Relaxed structures: In2Ge2O7

In In2Ge2O7, one In atom in 6 was replaced by Cu, Mo or Au. All runs used one cell of 33 atoms, in which the atoms and the lattice relaxed.

In2Ge2O7 (C2/m), relaxed in CAM-B3LYP:
{"group": "C2/m", "cell": {"a": 6.702, "b": 8.823, "c": 4.948, "beta": 102.95}, "sites": [["Ge", "4i", 0.2316, 0, 0.4057], ["In", "4g", 0, 0.3083, 0], ["O", "2c", 0, 0, 0.5], ["O", "4i", 0.0927, 0.5, 0.2745], ["O", "8j", 0.2378, 0.1638, 0.2088]]}

Cu substituting for In in In2Ge2O7 (C2/m), 1 in 6, spin-polarized, relaxed in HSE06:
{"group": "C2", "cell": {"a": 12.946, "b": 8.759, "c": 7.33, "beta": 91.14}, "sites": [["Cu", "2a", 0, 0.0144, 0], ["Ge", "4c", 0.0658, 0.3258, 0.284], ["Ge", "4c", 0.1093, 0.8378, 0.3726], ["Ge", "4c", 0.2158, 0.8358, 0.9606], ["In", "2a", 0, 0.6359, 0], ["In", "4c", 0.1624, 0.5206, 0.6611], ["In", "4c", 0.1644, 0.1354, 0.6736], ["O", "2b", 0, 0.8595, 0.5], ["O", "4c", 0.0025, 0.1601, 0.2105], ["O", "4c", 0.0074, 0.4898, 0.7711], ["O", "4c", 0.0594, 0.8362, 0.147], ["O", "4c", 0.1042, 0.3211, 0.516], ["O", "4c", 0.1436, 0.002, 0.9087], ["O", "4c", 0.1559, 0.6653, 0.8941], ["O", "4c", 0.1718, 0.6681, 0.4332], ["O", "4c", 0.1806, 0.9994, 0.4373], ["O", "4c", 0.1844, 0.3679, 0.1895], ["O", "4c", 0.2261, 0.3298, 0.8224]]}

Cu substituting for In in In2Ge2O7 (C2/m), 1 in 6, spin-polarized, relaxed in PBEsol:
{"group": "C2", "cell": {"a": 12.885, "b": 8.808, "c": 7.357, "beta": 90.33}, "sites": [["Cu", "2a", 0, 0.0173, 0], ["Ge", "4c", 0.065, 0.3281, 0.2868], ["Ge", "4c", 0.1114, 0.8335, 0.3704], ["Ge", "4c", 0.2139, 0.8379, 0.9638], ["In", "2a", 0, 0.6357, 0], ["In", "4c", 0.1627, 0.1371, 0.6755], ["In", "4c", 0.164, 0.5237, 0.6599], ["O", "2b", 0, 0.8183, 0.5], ["O", "4c", 0.0022, 0.1599, 0.2151], ["O", "4c", 0.0073, 0.4934, 0.7695], ["O", "4c", 0.0624, 0.836, 0.1433], ["O", "4c", 0.1031, 0.3242, 0.5195], ["O", "4c", 0.1444, 0.0075, 0.9123], ["O", "4c", 0.1567, 0.6649, 0.8949], ["O", "4c", 0.1754, 0.0005, 0.4381], ["O", "4c", 0.1774, 0.6645, 0.428], ["O", "4c", 0.1861, 0.3695, 0.1926], ["O", "4c", 0.2263, 0.3336, 0.82]]}

Cu substituting for In in In2Ge2O7 (C2/m), 1 in 6, spin-polarized, relaxed in r2SCAN:
{"group": "C2", "cell": {"a": 12.94, "b": 8.736, "c": 7.356, "beta": 91.35}, "sites": [["Cu", "2a", 0, 0.0143, 0], ["Ge", "4c", 0.0664, 0.3252, 0.2855], ["Ge", "4c", 0.1084, 0.8389, 0.3725], ["Ge", "4c", 0.2169, 0.8352, 0.9605], ["In", "2a", 0, 0.6348, 0], ["In", "4c", 0.1619, 0.5207, 0.6618], ["In", "4c", 0.1646, 0.1331, 0.6739], ["O", "2b", 0, 0.8692, 0.5], ["O", "4c", 0.0028, 0.1591, 0.2117], ["O", "4c", 0.0063, 0.4907, 0.7693], ["O", "4c", 0.0586, 0.8352, 0.1477], ["O", "4c", 0.1041, 0.3202, 0.5174], ["O", "4c", 0.1446, 0.0027, 0.9115], ["O", "4c", 0.1564, 0.6636, 0.8962], ["O", "4c", 0.1707, 0.6684, 0.4332], ["O", "4c", 0.1812, 0.0008, 0.4344], ["O", "4c", 0.1862, 0.3685, 0.1949], ["O", "4c", 0.2239, 0.3288, 0.824]]}

Cu substituting for In in In2Ge2O7 (C2/m), 1 in 6, spin-polarized, relaxed in CAM-B3LYP:
{"group": "C2", "cell": {"a": 12.99, "b": 8.73, "c": 7.322, "beta": 91.56}, "sites": [["Cu", "2a", 0, 0.0138, 0], ["Ge", "4c", 0.0661, 0.3256, 0.283], ["Ge", "4c", 0.1081, 0.8386, 0.3736], ["Ge", "4c", 0.2173, 0.8357, 0.9588], ["In", "2a", 0, 0.6364, 0], ["In", "4c", 0.1623, 0.5204, 0.6612], ["In", "4c", 0.1647, 0.1353, 0.6735], ["O", "2b", 0, 0.8628, 0.5], ["O", "4c", 0.0029, 0.16, 0.2091], ["O", "4c", 0.0076, 0.489, 0.7719], ["O", "4c", 0.0579, 0.8366, 0.1486], ["O", "4c", 0.1045, 0.3207, 0.5149], ["O", "4c", 0.1435, 0.0006, 0.9078], ["O", "4c", 0.1561, 0.6658, 0.8938], ["O", "4c", 0.1708, 0.6692, 0.4341], ["O", "4c", 0.1811, 0.9987, 0.4379], ["O", "4c", 0.1837, 0.3678, 0.1892], ["O", "4c", 0.2255, 0.3293, 0.8236]]}

Mo substituting for In in In2Ge2O7 (C2/m), 1 in 6, spin-polarized, relaxed in HSE06:
{"group": "C2", "cell": {"a": 13.034, "b": 8.842, "c": 7.385, "beta": 91.73}, "sites": [["Ge", "4c", 0.0593, 0.3314, 0.2907], ["Ge", "4c", 0.109, 0.8338, 0.3759], ["Ge", "4c", 0.223, 0.8338, 0.9548], ["In", "2a", 0, 0.6357, 0], ["In", "4c", 0.1657, 0.138, 0.6688], ["In", "4c", 0.1661, 0.5221, 0.6657], ["Mo", "2a", 0, 0.0148, 0], ["O", "2b", 0, 0.8537, 0.5], ["O", "4c", 0.0035, 0.1667, 0.7796], ["O", "4c", 0.0106, 0.495, 0.7698], ["O", "4c", 0.0565, 0.8297, 0.1542], ["O", "4c", 0.1043, 0.3276, 0.5176], ["O", "4c", 0.1505, 0.9967, 0.8989], ["O", "4c", 0.1585, 0.6671, 0.8946], ["O", "4c", 0.1736, 0.3601, 0.1818], ["O", "4c", 0.1746, 0.6687, 0.4385], ["O", "4c", 0.1786, 0.9972, 0.4363], ["O", "4c", 0.2273, 0.33, 0.8224]]}

Mo substituting for In in In2Ge2O7 (C2/m), 1 in 6, spin-polarized, relaxed in PBEsol:
{"group": "C2", "cell": {"a": 12.989, "b": 8.839, "c": 7.419, "beta": 91.43}, "sites": [["Ge", "4c", 0.0592, 0.3286, 0.2949], ["Ge", "4c", 0.1085, 0.8368, 0.3744], ["Ge", "4c", 0.2233, 0.8322, 0.9537], ["In", "2a", 0, 0.6343, 0], ["In", "4c", 0.1642, 0.5218, 0.6667], ["In", "4c", 0.1684, 0.1341, 0.6693], ["Mo", "2a", 0, 0.0155, 0], ["O", "2b", 0, 0.8744, 0.5], ["O", "4c", 0.0017, 0.1628, 0.7855], ["O", "4c", 0.008, 0.4964, 0.7673], ["O", "4c", 0.0553, 0.8327, 0.1517], ["O", "4c", 0.101, 0.3235, 0.5254], ["O", "4c", 0.1489, 0.9976, 0.903], ["O", "4c", 0.1584, 0.6625, 0.8995], ["O", "4c", 0.1717, 0.6681, 0.4373], ["O", "4c", 0.1804, 0.3615, 0.2012], ["O", "4c", 0.1807, 0.0008, 0.4306], ["O", "4c", 0.225, 0.3285, 0.8249]]}

Mo substituting for In in In2Ge2O7 (C2/m), 1 in 6, spin-polarized, relaxed in r2SCAN:
{"group": "C2", "cell": {"a": 13.022, "b": 8.821, "c": 7.417, "beta": 92.01}, "sites": [["Ge", "4c", 0.06, 0.3309, 0.292], ["Ge", "4c", 0.1081, 0.8345, 0.3757], ["Ge", "4c", 0.2239, 0.8331, 0.9548], ["In", "2a", 0, 0.6344, 0], ["In", "4c", 0.1658, 0.5223, 0.6663], ["In", "4c", 0.1662, 0.136, 0.6685], ["Mo", "2a", 0, 0.0157, 0], ["O", "2b", 0, 0.8618, 0.5], ["O", "4c", 0.0032, 0.1657, 0.7789], ["O", "4c", 0.0097, 0.4958, 0.7678], ["O", "4c", 0.0555, 0.8294, 0.1546], ["O", "4c", 0.1045, 0.3268, 0.5187], ["O", "4c", 0.1507, 0.9968, 0.9006], ["O", "4c", 0.159, 0.6653, 0.8969], ["O", "4c", 0.1736, 0.6685, 0.4382], ["O", "4c", 0.1751, 0.3613, 0.1862], ["O", "4c", 0.179, 0.9984, 0.4332], ["O", "4c", 0.2257, 0.3291, 0.8236]]}

Mo substituting for In in In2Ge2O7 (C2/m), 1 in 6, spin-polarized, relaxed in CAM-B3LYP:
{"group": "C2", "cell": {"a": 13.073, "b": 8.829, "c": 7.384, "beta": 92.04}, "sites": [["Ge", "4c", 0.0596, 0.3335, 0.2894], ["Ge", "4c", 0.1086, 0.831, 0.3766], ["Ge", "4c", 0.224, 0.8353, 0.9544], ["In", "2a", 0, 0.6365, 0], ["In", "4c", 0.165, 0.14, 0.6688], ["In", "4c", 0.1673, 0.5234, 0.6651], ["Mo", "2a", 0, 0.0158, 0], ["O", "2b", 0, 0.8292, 0.5], ["O", "4c", 0.0039, 0.1686, 0.7777], ["O", "4c", 0.0116, 0.4955, 0.7706], ["O", "4c", 0.0564, 0.8297, 0.1551], ["O", "4c", 0.1057, 0.3301, 0.515], ["O", "4c", 0.1509, 0.9969, 0.8978], ["O", "4c", 0.1594, 0.6694, 0.8929], ["O", "4c", 0.1711, 0.3603, 0.1756], ["O", "4c", 0.1756, 0.9954, 0.4389], ["O", "4c", 0.1776, 0.6681, 0.4372], ["O", "4c", 0.2275, 0.332, 0.8223]]}

Au substituting for In in In2Ge2O7 (C2/m), 1 in 6, relaxed in HSE06:
{"group": "C2", "cell": {"a": 12.85, "b": 8.947, "c": 7.434, "beta": 90.41}, "sites": [["Au", "2a", 0, 0.9812, 0], ["Ge", "4c", 0.067, 0.662, 0.7133], ["Ge", "4c", 0.1134, 0.1757, 0.6226], ["Ge", "4c", 0.2124, 0.1643, 0.027], ["In", "2a", 0, 0.3672, 0], ["In", "4c", 0.1579, 0.8558, 0.336], ["In", "4c", 0.1674, 0.4772, 0.3368], ["O", "2b", 0, 0.1986, 0.5], ["O", "4c", 0.0017, 0.8298, 0.7585], ["O", "4c", 0.0095, 0.5065, 0.228], ["O", "4c", 0.074, 0.1829, 0.8506], ["O", "4c", 0.1101, 0.6639, 0.4904], ["O", "4c", 0.1449, 0.9927, 0.0905], ["O", "4c", 0.1562, 0.3275, 0.1148], ["O", "4c", 0.1712, 0.0078, 0.5572], ["O", "4c", 0.1809, 0.628, 0.8318], ["O", "4c", 0.1838, 0.335, 0.5615], ["O", "4c", 0.2241, 0.6674, 0.1822]]}

Au substituting for In in In2Ge2O7 (C2/m), 1 in 6, relaxed in PBEsol:
{"group": "C2", "cell": {"a": 12.837, "b": 8.946, "c": 7.47, "beta": 90.85}, "sites": [["Au", "2a", 0, 0.9763, 0], ["Ge", "4c", 0.0672, 0.6629, 0.7121], ["Ge", "4c", 0.1141, 0.1759, 0.6244], ["Ge", "4c", 0.211, 0.1635, 0.0245], ["In", "2a", 0, 0.3683, 0], ["In", "4c", 0.1582, 0.8572, 0.3351], ["In", "4c", 0.1673, 0.4767, 0.3374], ["O", "2b", 0, 0.2043, 0.5], ["O", "4c", 0.0035, 0.835, 0.7533], ["O", "4c", 0.0098, 0.5066, 0.2288], ["O", "4c", 0.0744, 0.1818, 0.8534], ["O", "4c", 0.1099, 0.6648, 0.4888], ["O", "4c", 0.147, 0.9871, 0.087], ["O", "4c", 0.1559, 0.3278, 0.1155], ["O", "4c", 0.171, 0.0063, 0.5579], ["O", "4c", 0.1809, 0.6241, 0.8336], ["O", "4c", 0.1832, 0.3385, 0.565], ["O", "4c", 0.2249, 0.6673, 0.1853]]}

Au substituting for In in In2Ge2O7 (C2/m), 1 in 6, relaxed in r2SCAN:
{"group": "C2", "cell": {"a": 12.857, "b": 8.894, "c": 7.474, "beta": 90.23}, "sites": [["Au", "2a", 0, 0.9763, 0], ["Ge", "4c", 0.068, 0.6627, 0.7117], ["Ge", "4c", 0.1126, 0.1757, 0.6233], ["Ge", "4c", 0.2128, 0.1635, 0.0262], ["In", "2a", 0, 0.3677, 0], ["In", "4c", 0.1585, 0.8573, 0.3354], ["In", "4c", 0.1671, 0.4761, 0.3367], ["O", "2b", 0, 0.2012, 0.5], ["O", "4c", 0.0032, 0.8337, 0.7519], ["O", "4c", 0.0089, 0.5069, 0.2286], ["O", "4c", 0.0747, 0.183, 0.8508], ["O", "4c", 0.1105, 0.6641, 0.4894], ["O", "4c", 0.1468, 0.9888, 0.0875], ["O", "4c", 0.1558, 0.3272, 0.1147], ["O", "4c", 0.1714, 0.0073, 0.5585], ["O", "4c", 0.1823, 0.6276, 0.8286], ["O", "4c", 0.1833, 0.3363, 0.5638], ["O", "4c", 0.2217, 0.6673, 0.1803]]}

Au substituting for In in In2Ge2O7 (C2/m), 1 in 6, relaxed in CAM-B3LYP:
{"group": "C2", "cell": {"a": 12.876, "b": 8.928, "c": 7.431, "beta": 90.26}, "sites": [["Au", "2a", 0, 0.0164, 0], ["Ge", "4c", 0.0659, 0.3389, 0.2871], ["Ge", "4c", 0.1118, 0.8237, 0.378], ["Ge", "4c", 0.2155, 0.836, 0.9685], ["In", "2a", 0, 0.6334, 0], ["In", "4c", 0.158, 0.1443, 0.6639], ["In", "4c", 0.1682, 0.5233, 0.6636], ["O", "2b", 0, 0.8002, 0.5], ["O", "4c", 0.0005, 0.1719, 0.2401], ["O", "4c", 0.0104, 0.494, 0.7723], ["O", "4c", 0.0713, 0.816, 0.1518], ["O", "4c", 0.1101, 0.3369, 0.5096], ["O", "4c", 0.1442, 0.0047, 0.9083], ["O", "4c", 0.1578, 0.6726, 0.886], ["O", "4c", 0.1706, 0.9913, 0.443], ["O", "4c", 0.1793, 0.3725, 0.1704], ["O", "4c", 0.1844, 0.6663, 0.4394], ["O", "4c", 0.2238, 0.3328, 0.8202]]}
